Relaxed structures: ZnGeP2

Biaxial strain was applied to ZnGeP2 in the (001) plane. Positive strain is tensile. The atoms and the rest of the lattice relaxed, so that the only stress is the imposed one.

ZnGeP2 (I-42d), relaxed in AM05 (VASP):
{"group": "I-42d", "cell": {"a": 5.441, "c": 10.747}, "sites": [["Ge", "4b", 0, 0, 0.5], ["P", "8d", 0.2488, 0.75, 0.625], ["Zn", "4a", 0, 0, 0]]}

ZnGeP2 (I-42d), relaxed in SCAN (VASP):
{"group": "I-42d", "cell": {"a": 5.438, "c": 10.741}, "sites": [["Ge", "4b", 0, 0, 0.5], ["P", "8d", 0.2476, 0.75, 0.625], ["Zn", "4a", 0, 0, 0]]}

ZnGeP2 (I-42d), -0.5% biaxial strain in the (001) plane, relaxed in r2SCAN (our DFT code):
{"group": "I-42d", "cell": {"a": 5.42, "c": 10.777}, "sites": [["Ge", "4b", 0, 0, 0.5], ["P", "8d", 0.2462, 0.75, 0.625], ["Zn", "4a", 0, 0, 0]]}

ZnGeP2 (I-42d), -0.5% biaxial strain in the (001) plane, relaxed in PBEsol (our DFT code):
{"group": "I-42d", "cell": {"a": 5.397, "c": 10.758}, "sites": [["Ge", "4b", 0, 0, 0.5], ["P", "8d", 0.2487, 0.75, 0.625], ["Zn", "4a", 0, 0, 0]]}

ZnGeP2 (I-42d), -0.5% biaxial strain in the (001) plane, relaxed in AM05 (VASP):
{"group": "I-42d", "cell": {"a": 5.414, "c": 10.795}, "sites": [["Ge", "4b", 0, 0, 0.5], ["P", "8d", 0.2492, 0.75, 0.625], ["Zn", "4a", 0, 0, 0]]}

ZnGeP2 (I-42d), -0.5% biaxial strain in the (001) plane, relaxed in SCAN (VASP):
{"group": "I-42d", "cell": {"a": 5.411, "c": 10.783}, "sites": [["Ge", "4b", 0, 0, 0.5], ["P", "8d", 0.248, 0.75, 0.625], ["Zn", "4a", 0, 0, 0]]}

ZnGeP2 (I-42d), -1% biaxial strain in the (001) plane, relaxed in PBEsol (our DFT code):
{"group": "I-42d", "cell": {"a": 5.37, "c": 10.807}, "sites": [["Ge", "4b", 0, 0, 0.5], ["P", "8d", 0.2491, 0.75, 0.625], ["Zn", "4a", 0, 0, 0]]}

ZnGeP2 (I-42d), -1% biaxial strain in the (001) plane, relaxed in AM05 (VASP):
{"group": "I-42d", "cell": {"a": 5.386, "c": 10.843}, "sites": [["Ge", "4b", 0, 0, 0.5], ["P", "8d", 0.2496, 0.75, 0.625], ["Zn", "4a", 0, 0, 0]]}

ZnGeP2 (I-42d), -1% biaxial strain in the (001) plane, relaxed in SCAN (VASP):
{"group": "I-42d", "cell": {"a": 5.384, "c": 10.825}, "sites": [["Ge", "4b", 0, 0, 0.5], ["P", "8d", 0.2483, 0.75, 0.625], ["Zn", "4a", 0, 0, 0]]}

ZnGeP2 (I-42d), -1.5% biaxial strain in the (001) plane, relaxed in r2SCAN (our DFT code):
{"group": "I-42d", "cell": {"a": 5.365, "c": 10.87}, "sites": [["Ge", "4b", 0, 0, 0.5], ["P", "8d", 0.247, 0.75, 0.625], ["Zn", "4a", 0, 0, 0]]}

ZnGeP2 (I-42d), -1.5% biaxial strain in the (001) plane, relaxed in PBEsol (our DFT code):
{"group": "I-42d", "cell": {"a": 5.343, "c": 10.856}, "sites": [["Ge", "4b", 0, 0, 0.5], ["P", "8d", 0.2494, 0.75, 0.625], ["Zn", "4a", 0, 0, 0]]}

ZnGeP2 (I-42d), -1.5% biaxial strain in the (001) plane, relaxed in AM05 (VASP):
{"group": "I-42d", "cell": {"a": 5.359, "c": 10.892}, "sites": [["Ge", "4b", 0, 0, 0.5], ["P", "8d", 0.25, 0.75, 0.625], ["Zn", "4a", 0, 0, 0]]}

ZnGeP2 (I-42d), -1.5% biaxial strain in the (001) plane, relaxed in SCAN (VASP):
{"group": "I-42d", "cell": {"a": 5.357, "c": 10.871}, "sites": [["Ge", "4b", 0, 0, 0.5], ["P", "8d", 0.2487, 0.75, 0.625], ["Zn", "4a", 0, 0, 0]]}

ZnGeP2 (I-42d), -1.5% biaxial strain in the (001) plane, other dimensions held, relaxed in r2SCAN (our DFT code):
{"group": "I-42d", "cell": {"a": 5.365, "c": 10.73}, "sites": [["Ge", "4b", 0, 0, 0.5], ["P", "8d", 0.247, 0.75, 0.625], ["Zn", "4a", 0, 0, 0]]}

ZnGeP2 (I-42d), -1.5% biaxial strain in the (001) plane, other dimensions held, relaxed in PBEsol (our DFT code):
{"group": "I-42d", "cell": {"a": 5.343, "c": 10.709}, "sites": [["Ge", "4b", 0, 0, 0.5], ["P", "8d", 0.2494, 0.75, 0.625], ["Zn", "4a", 0, 0, 0]]}

ZnGeP2 (I-42d), -1.5% biaxial strain in the (001) plane, other dimensions held, relaxed in AM05 (VASP):
{"group": "I-42d", "cell": {"a": 5.359, "c": 10.747}, "sites": [["Ge", "4b", 0, 0, 0.5], ["P", "8d", 0.25, 0.75, 0.125], ["Zn", "4a", 0, 0, 0]]}

ZnGeP2 (I-42d), -1.5% biaxial strain in the (001) plane, other dimensions held, relaxed in SCAN (VASP):
{"group": "I-42d", "cell": {"a": 5.357, "c": 10.741}, "sites": [["Ge", "4b", 0, 0, 0.5], ["P", "8d", 0.2487, 0.75, 0.625], ["Zn", "4a", 0, 0, 0]]}
